Relaxed structures: Zr2Zn3Al3

In Zr2Zn3Al3, a fraction x of the Al atoms was replaced by Sn. Every composition used one cell of 16 atoms with 6 of these sites, and the atoms and the lattice relaxed.

Zr2Zn3Al2Sn (F222), relaxed in PBEsol (VASP):
{"group": "F222", "cell": {"a": 8.187, "b": 8.216, "c": 16.287}, "sites": [["Al", "4a", 0, 0, 0], ["Al", "4d", 0.25, 0.25, 0.75], ["Al", "8g", 0, 0, 0.251], ["Sn", "4b", 0, 0, 0.5], ["Sn", "4c", 0.25, 0.25, 0.25], ["Zn", "8h", 0.25, 0.25, 0.0019], ["Zn", "16k", 0.0056, 0.2441, 0.8767], ["Zr", "16k", 0.249, 0.0021, 0.8744]]}

Zr4Zn6Al3Sn3 (Fmmm), relaxed in PBEsol (VASP):
{"group": "Fmmm", "cell": {"a": 8.243, "b": 8.267, "c": 16.456}, "sites": [["Al", "4b", 0, 0, 0.5], ["Al", "8e", 0.25, 0.25, 0], ["Sn", "4a", 0, 0, 0], ["Sn", "8f", 0.25, 0.25, 0.25], ["Zn", "8i", 0, 0, 0.2478], ["Zn", "16n", 0.2436, 0, 0.3786], ["Zr", "16m", 0, 0.2479, 0.3767]]}

Zr4Zn6AlSn5 (Fmmm), relaxed in PBEsol (VASP):
{"group": "Fmmm", "cell": {"a": 8.42, "b": 8.557, "c": 16.558}, "sites": [["Al", "4a", 0, 0, 0], ["Sn", "4b", 0, 0, 0.5], ["Sn", "8e", 0.25, 0.25, 0], ["Sn", "8i", 0, 0, 0.2556], ["Zn", "8f", 0.25, 0.25, 0.25], ["Zn", "16n", 0.2469, 0, 0.1295], ["Zr", "16m", 0, 0.2395, 0.1252]]}

Zr2Zn3Sn3 (Pmmm), relaxed in r2SCAN (VASP):
{"group": "Pmmm", "cell": {"a": 4.308, "b": 4.363, "c": 8.376}, "sites": [["Sn", "1d", 0.5, 0, 0.5], ["Sn", "1e", 0, 0.5, 0], ["Sn", "1g", 0, 0.5, 0.5], ["Zn", "1b", 0.5, 0, 0], ["Zn", "2t", 0.5, 0.5, 0.2324], ["Zr", "2q", 0, 0, 0.2459]]}

Zr2Zn3Sn3 (Pmmm), relaxed in PBEsol (VASP):
{"group": "Pmmm", "cell": {"a": 4.293, "b": 4.317, "c": 8.297}, "sites": [["Sn", "1d", 0.5, 0, 0.5], ["Sn", "1e", 0, 0.5, 0], ["Sn", "1g", 0, 0.5, 0.5], ["Zn", "1b", 0.5, 0, 0], ["Zn", "2t", 0.5, 0.5, 0.2337], ["Zr", "2q", 0, 0, 0.2462]]}
